Relaxed structures from a DFT study of C on O's site in LiTaO3 (R3c)

They can include metastable forms and reference structures, such as a clean host or a free molecule. Learned potentials proposed many of the starting structures, and made any amorphous part.

A periodic cell (CLi38O113Ta38, charge +4), relaxed in r2SCAN:
190
Lattice="7.706 10.3812 4.6005 12.8434 -1.483 -4.6005 -5.1374 11.8642 -4.6005" pbc="T T T"
O 8.419 8.938 -7.579
O 6.176 10.646 -7.367
O 8.695 11.956 -7.319
Li 5.043 8.897 -6.875
Li 10.349 8.901 -6.897
Ta 10.357 14.983 -6.406
Ta 7.717 10.09 -6.281
Ta 10.264 5.951 -6.219
Ta 2.553 10.365 -6.206
C 8.422 12.263 -6.085
O 9.098 13.197 -5.484
O 4.212 10.142 -5.254
O 9.355 10.15 -5.252
O 11.829 14.576 -5.251
O 11.812 17.933 -5.251
O 12.226 2.952 -5.164
O 9.284 4.601 -5.234
O 6.791 5.717 -5.244
O 11.916 5.716 -5.242
O 9.611 7.45 -5.229
O 4.496 7.472 -5.217
O 6.727 9.008 -5.18
O 1.545 9.058 -5.233
O 11.825 9.054 -5.243
O -0.921 10.189 -5.223
O 1.942 11.915 -5.237
O 12.182 11.905 -5.222
O 4.149 13.491 -5.224
O 6.812 14.534 -5.195
O 9.591 16.278 -5.213
Li 7.679 16.351 -4.653
Li 10.276 2.943 -4.603
Li 2.551 7.417 -4.58
Li 12.839 7.434 -4.581
Li 0.082 11.806 -4.591
Li 12.771 16.271 -4.574
Li 7.703 7.352 -4.522
Li 10.36 11.718 -4.435
Li 4.857 11.804 -4.45
Ta -2.344 13.396 -4.066
Ta 15.362 17.714 -3.977
Ta 10.252 0.001 -3.899
Ta 7.772 4.445 -3.924
Ta 12.824 4.518 -3.899
Ta 0.007 8.921 -3.872
Ta 5.086 8.89 -3.855
Ta 10.285 8.875 -3.897
Ta 2.534 13.357 -3.904
Ta 12.815 13.354 -3.89
Ta 10.248 17.771 -3.893
Ta 7.681 13.474 -3.755
Li 12.766 1.652 -3.577
O 5.781 1.558 -2.957
O 10.918 1.552 -2.967
O 13.862 3.137 -2.983
O 6.067 4.289 -2.952
O 5.768 10.481 -2.997
O 8.673 12.019 -3.022
O 11.148 13.134 -2.958
O -1.88 14.924 -2.996
O 13.459 14.899 -2.955
O 16.414 16.478 -2.95
O 8.63 -0.217 -2.925
O 3.566 3.145 -2.92
O 8.721 3.132 -2.912
O 11.225 4.241 -2.897
O 3.205 5.999 -2.938
O 8.344 5.991 -2.943
O 13.496 6.002 -2.929
O 1.002 7.593 -2.927
O 6.123 7.594 -2.909
O 11.274 7.563 -2.933
O -1.65 8.698 -2.919
O 3.462 8.726 -2.913
O 8.62 8.695 -2.929
O 13.746 8.707 -2.921
O 10.895 10.429 -2.949
O 16.043 10.44 -2.935
O 0.636 10.459 -2.942
O 3.558 12.04 -2.94
O 13.825 12.046 -2.921
O -1.597 12.06 -2.923
O 16.326 13.139 -2.936
O 0.904 13.152 -2.936
O 6.047 13.15 -2.949
O 3.203 14.886 -2.936
O 8.427 14.88 -2.877
O 0.979 16.483 -2.932
O 6.157 16.458 -2.929
O 11.286 16.487 -2.936
O 3.48 17.584 -2.935
O 8.61 17.579 -2.921
O 13.775 17.631 -2.914
O 10.886 19.316 -2.946
Li 7.715 1.47 -2.286
Li 0.008 5.964 -2.296
Li 5.119 5.989 -2.336
Li 15.389 6.054 -2.282
Li 2.536 10.408 -2.275
Li 7.687 10.403 -2.314
Li 12.822 10.394 -2.277
Li 5.114 14.844 -2.266
Li 15.387 14.819 -2.302
Li 7.698 19.3 -2.291
Li 10.28 5.912 -2.25
Li 0.002 14.837 -2.246
Li 10.34 14.85 -2.232
Ta -0.02 2.977 -1.691
Ta 5.217 3.067 -1.687
Ta 10.296 2.933 -1.59
Ta 2.553 7.426 -1.573
Ta 12.827 7.434 -1.574
Ta 17.955 7.387 -1.6
Ta 7.741 7.452 -1.617
Ta 5.097 11.844 -1.562
Ta -0.015 11.878 -1.584
Ta 10.258 11.868 -1.587
Ta 15.397 11.862 -1.596
Ta 2.56 16.278 -1.621
Ta 12.857 16.333 -1.589
Ta 5.152 20.768 -1.587
Ta 7.679 16.379 -1.541
O 4.229 1.633 -0.662
O 6.804 2.777 -0.653
O 9.241 10.546 -0.659
O 1.929 0.069 -0.592
O 1.597 2.733 -0.584
O 4.487 4.503 -0.639
O 9.678 4.474 -0.621
O 1.551 6.098 -0.648
O 6.728 6.081 -0.642
O 11.831 6.104 -0.623
O 4.218 7.21 -0.644
O 9.347 7.202 -0.619
O 14.484 7.183 -0.644
O 7.041 8.941 -0.624
O 17.378 8.922 -0.584
O 1.91 8.951 -0.612
O 12.185 8.957 -0.623
O 4.124 10.528 -0.629
O 14.394 10.545 -0.633
O 19.591 10.576 -0.565
O 17.055 11.629 -0.631
O 1.638 11.665 -0.633
O 6.768 11.663 -0.649
O 11.89 11.661 -0.639
O 4.487 13.401 -0.649
O 9.616 13.4 -0.635
O 14.778 13.399 -0.627
O 1.525 15 -0.646
O 6.698 14.997 -0.637
O 11.83 15.002 -0.643
O 4.194 16.108 -0.63
O 9.335 16.129 -0.612
O 1.887 17.829 -0.627
O 7.021 17.871 -0.607
O 4.117 19.453 -0.643
O 1.639 20.542 -0.637
Li 2.538 4.461 -0.172
Li 12.844 13.35 -0.055
Li 7.771 4.442 -0.001
Li 5.108 8.897 0.028
Li 10.27 8.911 0.027
Li 15.401 8.878 0.016
Li 2.554 13.36 0.024
Li 7.695 13.356 -0.038
Li 5.119 17.817 0.023
Ta 5.235 5.954 0.626
Ta 10.279 5.923 0.722
Ta 2.533 10.398 0.718
Ta 7.679 10.369 0.687
Ta 12.844 10.39 0.711
Ta 5.117 14.849 0.7
Ta 10.286 14.856 0.696
O 5.791 7.476 1.647
O 3.502 5.829 1.666
O 10.907 7.465 1.687
O 3.576 9.088 1.676
O 8.705 9.097 1.685
O 13.838 9.068 1.671
O 6.067 10.19 1.703
O 11.193 10.185 1.674
O 8.346 11.907 1.658
O 6.121 13.498 1.667
O 8.63 14.638 1.679
O 5.779 16.358 1.669
Li 10.273 11.865 2.137
Li 7.728 7.436 2.252
Li 5.096 11.859 2.311
Li 7.703 10.363 4.08

A periodic cell (CLi38O113Ta38, charge -1, atomic moments summing to 0.6 μB), relaxed in r2SCAN:
190
Lattice="7.706 10.3812 4.6005 12.8434 -1.483 -4.6005 -5.1374 11.8642 -4.6005" pbc="T T T"
Li 7.721 10.365 -9.173
O 8.39 8.923 -7.599
O 6.139 10.489 -7.575
O 8.637 11.627 -7.568
Li 5.141 8.88 -6.87
Li 10.269 8.901 -6.874
Li 7.77 13.309 -6.899
Ta 10.272 5.932 -6.182
Ta 2.568 10.381 -6.182
Ta 7.683 10.367 -6.186
Ta 10.279 14.836 -6.161
C 6.985 11.969 -5.26
O 12.203 3.013 -5.219
O 9.271 4.609 -5.22
O 6.781 5.721 -5.225
O 11.92 5.725 -5.222
O 4.48 7.453 -5.22
O 9.625 7.458 -5.22
O 6.692 8.998 -5.22
O 1.567 9.067 -5.22
O 11.839 9.056 -5.222
O -0.921 10.182 -5.227
O 4.197 10.161 -5.208
O 9.349 10.159 -5.219
O 1.926 11.92 -5.226
O 12.193 11.91 -5.225
O 4.124 13.523 -5.215
O 11.95 14.639 -5.231
O 6.781 14.692 -5.192
O 9.642 16.4 -5.238
O 11.847 17.97 -5.218
O 9.325 13.58 -5.146
Li 10.277 2.965 -4.557
Li 2.568 7.423 -4.559
Li 7.703 7.401 -4.565
Li 12.839 7.415 -4.566
Li 0.001 11.861 -4.566
Li 10.235 11.868 -4.585
Li 12.844 16.323 -4.563
Li 5.034 11.849 -4.496
Li 7.728 16.326 -4.542
Ta 10.288 -0.012 -3.871
Ta 7.71 4.444 -3.876
Ta 12.848 4.45 -3.878
Ta -0.01 8.881 -3.893
Ta 5.156 8.899 -3.888
Ta 10.261 8.909 -3.888
Ta -2.567 13.348 -3.882
Ta 7.646 13.314 -3.877
Ta 12.837 13.347 -3.886
Ta 2.557 13.356 -3.879
Ta 10.263 17.809 -3.879
Ta 15.419 17.79 -3.887
O 8.635 -0.2 -2.919
O 5.785 1.537 -2.929
O 10.934 1.523 -2.91
O 3.571 3.125 -2.928
O 8.712 3.127 -2.923
O 13.853 3.131 -2.916
O 6.057 4.248 -2.924
O 11.196 4.24 -2.928
O 3.216 5.975 -2.916
O 8.349 5.985 -2.927
O 13.488 5.985 -2.926
O 1.002 7.575 -2.92
O 6.134 7.57 -2.91
O 11.275 7.58 -2.925
O -1.653 8.693 -2.921
O 3.49 8.683 -2.924
O 8.62 8.695 -2.921
O 13.76 8.696 -2.927
O 0.638 10.43 -2.928
O 5.761 10.432 -2.903
O 10.913 10.433 -2.921
O 16.052 10.432 -2.917
O -1.562 12.023 -2.927
O 3.564 12.033 -2.918
O 8.691 12.025 -2.911
O 13.846 12.028 -2.922
O 11.194 13.144 -2.919
O 0.912 13.15 -2.923
O 16.328 13.153 -2.905
O -1.926 14.886 -2.92
O 3.213 14.883 -2.925
O 13.483 14.874 -2.922
O 8.351 14.972 -2.929
O 1.001 16.47 -2.929
O 6.119 16.498 -2.899
O 11.272 16.484 -2.924
O 16.416 16.456 -2.929
O 3.482 17.592 -2.93
O 8.626 17.637 -2.917
O 13.764 17.583 -2.929
O 10.926 19.344 -2.929
O 6.039 13.202 -2.806
Li 7.711 1.488 -2.265
Li 0.001 5.934 -2.263
Li 5.136 5.932 -2.262
Li 10.275 5.932 -2.27
Li 15.411 5.937 -2.263
Li 2.568 10.378 -2.272
Li 7.69 10.385 -2.277
Li 12.84 10.385 -2.269
Li -0.007 14.834 -2.265
Li 10.254 14.84 -2.286
Li 15.402 14.831 -2.259
Li 7.697 19.288 -2.259
Li 5.123 14.859 -2.233
Ta 0.006 2.967 -1.579
Ta 5.133 2.97 -1.584
Ta 10.293 2.964 -1.564
Ta 2.574 7.423 -1.584
Ta 7.703 7.417 -1.579
Ta 12.839 7.422 -1.585
Ta 17.982 7.418 -1.581
Ta -0.002 11.856 -1.585
Ta 5.138 11.891 -1.566
Ta 10.269 11.869 -1.584
Ta 15.418 11.866 -1.575
Ta 2.562 16.312 -1.582
Ta 7.723 16.284 -1.6
Ta 12.842 16.317 -1.582
Ta 5.137 20.755 -1.584
O 1.937 0.053 -0.646
O 4.143 1.64 -0.631
O 1.657 2.769 -0.628
O 6.781 2.768 -0.623
O 4.491 4.502 -0.628
O 9.624 4.509 -0.632
O 1.566 6.096 -0.622
O 6.708 6.09 -0.623
O 11.844 6.095 -0.623
O 4.221 7.213 -0.626
O 9.354 7.218 -0.628
O 14.491 7.227 -0.628
O 1.92 8.949 -0.624
O 7.06 8.949 -0.62
O 12.197 8.954 -0.629
O 17.336 8.957 -0.633
O 4.124 10.545 -0.614
O 9.273 10.546 -0.617
O 14.408 10.543 -0.622
O 19.554 10.544 -0.621
O 1.644 11.662 -0.622
O 6.779 11.658 -0.605
O 11.919 11.663 -0.625
O 17.062 11.657 -0.616
O 4.462 13.393 -0.579
O 9.623 13.399 -0.625
O 14.765 13.395 -0.616
O 1.568 14.984 -0.624
O 6.697 15.004 -0.6
O 11.838 14.987 -0.626
O 4.211 16.104 -0.621
O 9.361 16.119 -0.607
O 1.912 17.839 -0.64
O 7.07 17.861 -0.627
O 4.14 19.416 -0.649
O 1.652 20.546 -0.643
Li 2.572 4.456 0.044
Li 7.708 4.452 0.032
Li 5.134 8.904 0.031
Li 10.275 8.901 0.032
Li 15.416 8.907 0.033
Li 7.701 13.352 0.035
Li 12.841 13.35 0.032
Li 5.15 17.788 0.024
Li 2.554 13.348 0.051
Ta 5.134 5.936 0.722
Ta 10.27 5.935 0.717
Ta 2.571 10.383 0.717
Ta 7.705 10.381 0.721
Ta 12.84 10.385 0.718
Ta 5.133 14.832 0.728
Ta 10.273 14.838 0.716
O 3.495 5.745 1.671
O 5.784 7.471 1.667
O 10.922 7.476 1.659
O 3.569 9.057 1.676
O 8.705 9.057 1.676
O 13.843 9.064 1.677
O 6.057 10.183 1.677
O 11.194 10.177 1.668
O 8.353 11.914 1.68
O 6.139 13.509 1.686
O 8.625 14.625 1.676
O 5.784 16.363 1.685
Li 7.702 7.413 2.329
Li 5.135 11.867 2.342
Li 10.277 11.861 2.333

A periodic cell (CLi38O113Ta38, charge +1, atomic moments summing to 0.6 μB), relaxed in r2SCAN:
190
Lattice="7.706 10.3812 4.6005 12.8434 -1.483 -4.6005 -5.1374 11.8642 -4.6005" pbc="T T T"
O 8.658 11.551 -7.788
O 8.422 8.946 -7.547
O 6.143 10.632 -7.43
Li 10.327 8.881 -6.866
Li 5.152 8.951 -6.847
Ta 7.822 10.398 -6.293
Ta 10.251 14.839 -6.286
Ta 10.266 5.925 -6.196
Ta 2.553 10.384 -6.187
C 8.013 12.365 -5.453
O 9.111 13.247 -5.405
O 9.448 10.105 -5.274
O 12.212 2.993 -5.205
O 9.283 4.597 -5.227
O 6.804 5.736 -5.241
O 11.929 5.715 -5.235
O 9.634 7.436 -5.213
O 4.543 7.505 -5.233
O 11.878 9.033 -5.216
O 1.574 9.053 -5.226
O 6.739 9.247 -5.179
O -0.901 10.16 -5.241
O 4.201 10.194 -5.222
O 1.924 11.919 -5.227
O 12.203 11.883 -5.213
O 4.137 13.503 -5.217
O 11.822 14.55 -5.225
O 9.626 16.301 -5.225
O 11.839 17.944 -5.235
O 6.737 14.685 -5.095
Li 2.604 7.435 -4.562
Li 12.853 7.406 -4.568
Li 7.701 7.458 -4.582
Li 0.026 11.838 -4.58
Li 7.725 16.339 -4.557
Li 12.814 16.287 -4.576
Li 10.281 2.953 -4.549
Li 10.328 11.763 -4.529
Li 4.909 11.856 -4.43
Ta -2.476 13.315 -3.963
Ta 10.247 0.006 -3.884
Ta 7.731 4.448 -3.886
Ta 12.83 4.478 -3.9
Ta 0.006 8.898 -3.883
Ta 5.153 8.933 -3.886
Ta 10.285 8.883 -3.886
Ta 12.823 13.34 -3.881
Ta 2.545 13.36 -3.876
Ta 10.277 17.801 -3.88
Ta 15.423 17.797 -3.902
Ta 7.601 13.442 -3.691
Li 12.849 1.41 -3.126
O 13.824 3.095 -2.962
O -1.91 14.857 -2.965
O 8.613 -0.193 -2.927
O 5.801 1.545 -2.947
O 10.91 1.556 -2.935
O 3.579 3.136 -2.932
O 8.711 3.14 -2.912
O 11.211 4.244 -2.907
O 6.062 4.258 -2.938
O 3.231 5.995 -2.918
O 8.35 5.985 -2.921
O 13.508 5.975 -2.928
O 1.016 7.581 -2.924
O 6.159 7.603 -2.943
O 11.29 7.554 -2.929
O -1.639 8.686 -2.922
O 3.51 8.704 -2.918
O 8.634 8.697 -2.924
O 13.752 8.693 -2.921
O 0.66 10.429 -2.932
O 10.888 10.44 -2.933
O 16.056 10.43 -2.923
O 5.766 10.488 -2.927
O -1.533 12 -2.947
O 3.541 12.024 -2.913
O 13.84 12.029 -2.924
O 11.165 13.13 -2.937
O 16.335 13.145 -2.93
O 0.911 13.153 -2.921
O 5.937 13.159 -2.916
O 3.198 14.889 -2.918
O 13.466 14.891 -2.947
O 8.476 14.973 -2.938
O 0.988 16.477 -2.917
O 6.146 16.474 -2.913
O 11.297 16.493 -2.927
O 16.423 16.47 -2.935
O 3.483 17.588 -2.927
O 8.627 17.622 -2.926
O 13.795 17.625 -2.909
O 10.925 19.333 -2.933
O 8.633 12.074 -2.827
Li 7.717 1.495 -2.26
Li 0.011 5.945 -2.278
Li 10.273 5.924 -2.263
Li 15.416 5.939 -2.259
Li 5.147 5.955 -2.289
Li 2.561 10.371 -2.267
Li 7.69 10.386 -2.265
Li 12.827 10.383 -2.274
Li -0.01 14.824 -2.259
Li 15.4 14.827 -2.28
Li 10.324 14.854 -2.264
Li 7.71 19.285 -2.279
Li 5.089 14.868 -2.234
Ta 0.016 2.973 -1.62
Ta 5.164 2.987 -1.62
Ta 10.308 2.957 -1.556
Ta 2.57 7.428 -1.584
Ta 7.722 7.424 -1.593
Ta 12.834 7.407 -1.578
Ta 17.985 7.407 -1.577
Ta 0.016 11.846 -1.576
Ta 10.264 11.873 -1.569
Ta 15.412 11.87 -1.586
Ta 2.562 16.32 -1.581
Ta 7.729 16.332 -1.574
Ta 12.867 16.335 -1.586
Ta 5.166 20.731 -1.618
Ta 5.093 11.84 -1.524
O 1.99 0.055 -0.733
O 4.18 1.62 -0.68
O 1.657 2.772 -0.652
O 6.793 2.771 -0.63
O 4.496 4.498 -0.631
O 9.618 4.505 -0.631
O 1.571 6.098 -0.63
O 6.694 6.1 -0.62
O 11.839 6.082 -0.627
O 4.21 7.208 -0.602
O 9.353 7.212 -0.626
O 14.497 7.188 -0.637
O 12.21 8.949 -0.64
O 17.359 8.942 -0.598
O 1.925 8.952 -0.62
O 7.052 8.95 -0.634
O 4.127 10.504 -0.604
O 9.265 10.541 -0.618
O 14.415 10.537 -0.639
O 19.566 10.581 -0.589
O 1.667 11.659 -0.624
O 6.758 11.666 -0.61
O 11.922 11.665 -0.631
O 17.06 11.658 -0.628
O 4.468 13.397 -0.61
O 9.643 13.412 -0.607
O 14.771 13.403 -0.632
O 1.535 15.012 -0.625
O 6.713 14.984 -0.648
O 11.848 15.02 -0.628
O 4.212 16.106 -0.628
O 9.367 16.139 -0.603
O 7.064 17.849 -0.62
O 1.917 17.857 -0.62
O 4.142 19.433 -0.641
O 1.659 20.572 -0.619
Li 2.568 4.443 -0.073
Li 7.714 4.452 0.025
Li 5.135 8.883 0.049
Li 10.286 8.897 0.016
Li 15.407 8.887 0.023
Li 7.713 13.346 0.034
Li 2.55 13.361 0.037
Li 12.846 13.361 0.01
Li 5.145 17.796 0.025
Ta 5.158 5.927 0.69
Ta 10.273 5.909 0.711
Ta 2.551 10.378 0.741
Ta 7.704 10.363 0.715
Ta 12.857 10.39 0.704
Ta 5.141 14.831 0.715
Ta 10.289 14.852 0.716
O 10.936 7.453 1.647
O 11.207 10.154 1.631
O 3.47 5.685 1.698
O 5.768 7.453 1.682
O 8.705 9.043 1.662
O 3.569 9.066 1.698
O 13.851 9.059 1.667
O 6.057 10.167 1.686
O 8.347 11.907 1.665
O 6.143 13.504 1.664
O 8.631 14.644 1.668
O 5.792 16.357 1.668
Li 7.709 7.412 2.323
Li 10.289 11.843 2.276
Li 5.135 11.866 2.331
Li 7.796 10.417 4.505

A periodic cell (CLi38O113Ta38, charge +3, atomic moments summing to 0.7 μB), relaxed in r2SCAN:
190
Lattice="7.706 10.3812 4.6005 12.8434 -1.483 -4.6005 -5.1374 11.8642 -4.6005" pbc="T T T"
O 8.424 8.964 -7.577
O 6.168 10.63 -7.396
O 8.653 11.941 -7.364
Li 5.085 8.926 -6.866
Li 10.344 8.887 -6.863
Ta 7.772 10.188 -6.272
Ta 10.32 14.924 -6.344
Ta 10.266 5.934 -6.203
Ta 2.548 10.37 -6.191
C 8.302 12.339 -6.078
O 9.182 13.198 -5.449
O 9.408 10.089 -5.252
O 12.22 2.954 -5.161
O 9.279 4.593 -5.229
O 6.794 5.726 -5.236
O 11.927 5.709 -5.243
O 9.628 7.427 -5.208
O 4.515 7.48 -5.219
O 11.86 9.038 -5.225
O 1.548 9.052 -5.23
O 6.742 9.106 -5.163
O -0.921 10.187 -5.218
O 4.208 10.158 -5.241
O 1.936 11.916 -5.229
O 12.194 11.898 -5.212
O 4.145 13.502 -5.22
O 6.798 14.609 -5.186
O 11.839 14.575 -5.234
O 9.6 16.284 -5.211
O 11.818 17.932 -5.246
Li 10.27 2.936 -4.584
Li 2.564 7.419 -4.576
Li 12.849 7.42 -4.572
Li 0.057 11.831 -4.574
Li 12.796 16.281 -4.572
Li 7.686 16.356 -4.634
Li 7.707 7.391 -4.533
Li 10.326 11.739 -4.495
Li 4.88 11.828 -4.452
Ta -2.406 13.377 -4.006
Ta 10.25 -0.007 -3.881
Ta 7.751 4.447 -3.907
Ta 12.827 4.508 -3.892
Ta 0.005 8.918 -3.867
Ta 5.104 8.897 -3.862
Ta 10.293 8.876 -3.882
Ta 12.823 13.348 -3.881
Ta 2.54 13.36 -3.891
Ta 15.384 17.743 -3.948
Ta 10.263 17.782 -3.885
Ta 7.704 13.454 -3.823
Li 12.759 1.615 -3.49
O 10.891 1.56 -2.965
O 13.853 3.129 -2.973
O 5.769 10.467 -2.964
O 8.679 12.012 -3.012
O 6.067 13.112 -3
O -1.882 14.902 -2.978
O 8.619 -0.214 -2.922
O 5.776 1.549 -2.938
O 3.563 3.138 -2.922
O 8.71 3.139 -2.906
O 11.215 4.249 -2.901
O 6.058 4.269 -2.94
O 3.206 5.996 -2.935
O 8.345 5.985 -2.928
O 13.506 5.994 -2.922
O 11.291 7.545 -2.927
O 1.004 7.591 -2.925
O 6.136 7.592 -2.918
O -1.647 8.69 -2.918
O 3.475 8.715 -2.912
O 8.632 8.688 -2.918
O 13.755 8.704 -2.913
O 10.908 10.427 -2.937
O 16.048 10.436 -2.928
O 0.644 10.451 -2.933
O -1.581 12.042 -2.916
O 3.567 12.04 -2.937
O 13.833 12.037 -2.919
O 0.909 13.148 -2.928
O 11.163 13.139 -2.942
O 16.329 13.134 -2.939
O 3.204 14.89 -2.928
O 8.419 14.862 -2.905
O 13.469 14.898 -2.948
O 0.986 16.48 -2.924
O 6.151 16.462 -2.924
O 11.291 16.485 -2.929
O 16.415 16.481 -2.937
O 3.48 17.588 -2.927
O 8.617 17.574 -2.924
O 13.784 17.633 -2.904
O 10.898 19.319 -2.934
Li 7.711 1.478 -2.275
Li 10.277 5.919 -2.251
Li 0.008 5.96 -2.287
Li 5.125 5.969 -2.311
Li 15.401 6.003 -2.273
Li 2.55 10.398 -2.261
Li 7.696 10.393 -2.305
Li 12.828 10.392 -2.27
Li 0.011 14.829 -2.25
Li 5.128 14.829 -2.279
Li 15.395 14.82 -2.291
Li 7.699 19.29 -2.283
Li 10.328 14.845 -2.232
Ta -0.013 2.976 -1.671
Ta 5.191 3.04 -1.656
Ta 10.293 2.95 -1.579
Ta 2.556 7.425 -1.574
Ta 7.731 7.436 -1.602
Ta 12.829 7.427 -1.571
Ta 17.957 7.393 -1.595
Ta 5.116 11.842 -1.566
Ta -0.003 11.868 -1.57
Ta 10.257 11.868 -1.593
Ta 15.403 11.864 -1.586
Ta 2.567 16.294 -1.603
Ta 12.861 16.329 -1.588
Ta 7.682 16.366 -1.552
Ta 5.151 20.766 -1.582
O 9.246 10.544 -0.651
O 4.498 13.41 -0.665
O 1.914 0.062 -0.589
O 4.183 1.64 -0.634
O 1.604 2.745 -0.598
O 6.791 2.772 -0.639
O 4.483 4.502 -0.633
O 9.656 4.49 -0.62
O 1.555 6.097 -0.64
O 6.71 6.085 -0.632
O 11.833 6.104 -0.613
O 4.212 7.205 -0.629
O 9.347 7.207 -0.613
O 14.488 7.182 -0.634
O 7.044 8.941 -0.621
O 17.365 8.926 -0.59
O 1.92 8.955 -0.617
O 12.19 8.954 -0.617
O 4.134 10.534 -0.622
O 14.394 10.547 -0.627
O 19.575 10.575 -0.574
O 17.054 11.633 -0.63
O 1.656 11.666 -0.63
O 6.777 11.669 -0.638
O 11.891 11.658 -0.631
O 9.622 13.401 -0.636
O 14.772 13.4 -0.625
O 1.533 15.007 -0.636
O 6.7 14.99 -0.646
O 11.834 15.007 -0.633
O 4.202 16.116 -0.623
O 9.341 16.118 -0.623
O 1.901 17.838 -0.614
O 7.034 17.861 -0.611
O 4.129 19.45 -0.635
O 1.64 20.543 -0.637
Li 2.537 4.463 -0.118
Li 7.744 4.446 0.015
Li 5.116 8.891 0.029
Li 10.269 8.908 0.031
Li 15.398 8.885 0.025
Li 12.839 13.35 -0.024
Li 2.561 13.363 0.022
Li 7.702 13.356 -0.021
Li 5.127 17.812 0.033
Ta 5.204 5.941 0.658
Ta 10.274 5.925 0.725
Ta 2.541 10.395 0.726
Ta 7.687 10.37 0.694
Ta 12.84 10.389 0.715
Ta 5.123 14.841 0.699
Ta 10.283 14.85 0.7
O 3.491 5.768 1.687
O 5.782 7.467 1.66
O 10.908 7.466 1.689
O 3.575 9.078 1.677
O 8.702 9.086 1.689
O 13.836 9.065 1.675
O 6.065 10.184 1.699
O 11.19 10.186 1.682
O 8.349 11.906 1.665
O 6.125 13.498 1.663
O 8.624 14.64 1.675
O 5.784 16.352 1.669
Li 10.27 11.866 2.199
Li 7.713 7.432 2.273
Li 5.111 11.862 2.337
Li 7.69 10.365 4.179

A periodic cell (CLi16O47Ta16, charge +4), relaxed in r2SCAN:
80
Lattice="5.1374 -8.8982 0 -5.1374 -8.8982 0 -5.1374 -2.9661 -9.201" pbc="T T T"
Li -7.647 -16.254 -9.188
Li -5.129 -11.867 -9.18
Li -2.659 -16.309 -9.146
Ta -5.138 -14.792 -8.462
Ta -7.692 -10.395 -8.451
Ta -2.658 -10.331 -8.517
Ta -5.134 -6.022 -8.455
Li -5.117 -17.765 -7.642
O -4.274 -19.521 -7.481
O -4.096 -16.111 -7.538
O -6.787 -15.085 -7.511
O -1.615 -15.012 -7.46
O -4.534 -13.287 -7.467
O -6.756 -11.719 -7.455
O -1.693 -11.746 -7.48
O -4.26 -10.597 -7.526
O -7.09 -8.866 -7.456
O -4.15 -7.309 -7.464
O -1.929 -8.912 -7.433
O -4.375 -4.495 -7.431
Li -7.587 -13.419 -6.886
Li -2.693 -13.416 -6.81
Li -5.193 -8.948 -6.827
Ta -0.136 -12.038 -6.51
Ta -2.577 -16.319 -6.171
Ta -5.156 -11.834 -6.161
Ta -2.621 -7.408 -6.183
O -3.607 -17.632 -5.152
O -3.219 -14.772 -5.214
O -6.232 -13.11 -5.164
O -1.023 -13.132 -5.205
O -3.544 -12.083 -5.16
O -5.737 -10.275 -5.221
O -6.085 -7.606 -5.164
O -0.92 -7.52 -5.166
O -3.195 -5.843 -5.199
O -3.547 -8.712 -5.138
O -3.591 -3.025 -5.016
Li -5.104 -14.638 -4.735
Li -0.008 -14.786 -4.578
C 0.613 -11.108 -4.603
Li -7.495 -10.174 -4.562
Li -2.807 -10.426 -4.394
Ta -2.587 -13.376 -3.854
Ta -5.133 -8.853 -3.861
Ta -0.039 -8.58 -3.913
Ta -2.509 -4.547 -3.762
O 0.745 -10.54 -3.449
O -1.585 -9.176 -2.998
O -1.705 -18.076 -2.933
O -1.571 -14.676 -2.895
O -4.256 -13.601 -2.895
O 0.925 -13.554 -2.889
O -1.964 -11.831 -2.896
O -4.144 -10.186 -2.876
O -4.497 -7.376 -2.844
O 0.71 -7.39 -2.766
O -1.566 -5.868 -2.844
O -1.923 -2.956 -2.824
Li -5.077 -11.869 -2.453
Li -2.494 -16.358 -2.263
Li -2.593 -7.5 -2.205
Li -0.09 -11.975 -2.099
Ta -0.009 -14.814 -1.571
Ta -2.564 -10.414 -1.557
Ta 2.723 -10.414 -1.478
Ta -0.014 -5.88 -1.494
O 1.538 -11.652 -0.651
O 1.921 -8.852 -0.668
O -1.034 -16.129 -0.573
O -0.637 -13.291 -0.585
O -3.584 -11.7 -0.575
O -0.91 -10.583 -0.615
O -3.154 -8.822 -0.649
O -0.708 -4.371 -0.565
O -0.999 -7.223 -0.544
O -3.564 -6.139 -0.504
O 1.635 -6.063 -0.54
O -0.872 -1.61 -0.488
Li -5.057 -8.795 -0.356
